Y2Ga2AlN5 (I4mm)

This crystal was derived from Sc2In2AlN5 (I4mm; itself made from ScN by substitution) by replacing In by Ga, then replacing Sc by Y.

PBE: plane-wave DFT (VASP), gave the structure
MACE-MPA-0: machine-learned potential, relaxed for itself

Computing times, on virtual CPUs of a shared server
Method | k-points | One run
PBE (VASP) | 8×8×8 | 3.5 min on 1 CPU
MACE-MPA-0 | n/a | under 1 s on 1 CPU
One run is the wall time to compute the 10-atom cell from scratch, at fixed geometry with those k-points, plus any analysis of its bands, orbitals and charges, which differs between methods.

A machine-learned potential finds that this structure, once disturbed, distorts and gains at least 273 meV per atom.

{"space_group": "I4mm (No. 107)", "abc_angstrom": [3.332, 3.332, 21.591], "angles": [90, 90, 90], "sites": [["N", "2a", 0, 0, 0.0888], ["N", "2a", 0, 0, 0.6869], ["N", "2a", 0, 0, 0.3068], ["N", "2a", 0, 0, 0.9123], ["N", "2a", 0, 0, 0.5019], ["Al", "2a", 0, 0, 0.5913], ["Y", "2a", 0, 0, 0.1907], ["Y", "2a", 0, 0, 0.8095], ["Ga", "2a", 0, 0, 0.0011], ["Ga", "2a", 0, 0, 0.4107]]}

Y has 6 N at 2.20 to 2.65 Å; Al has 6 N at 1.93 to 2.36 Å; Ga has 6 N at 1.89 to 2.36 Å.

Property | Method and value
Band gap (eV) | PBE gives 0.45
Formation energy (eV/atom) | PBE gives −0.775, MACE-MPA-0 gives −0.790
Volume per atom (Å³) | PBE gives 11.99, MACE-MPA-0 gives 12.16
Harmonic-mean electron mass (m_e) | PBE gives 0.240
Harmonic-mean hole mass (m_e) | PBE gives 0.39

In PBE the gap is direct; the valence edge is mainly N p; the conduction edge is mainly Y d.

At 0 K, MACE-MPA-0 finds it unstable, with imaginary vibration at the zone centre (down to 337i cm⁻¹).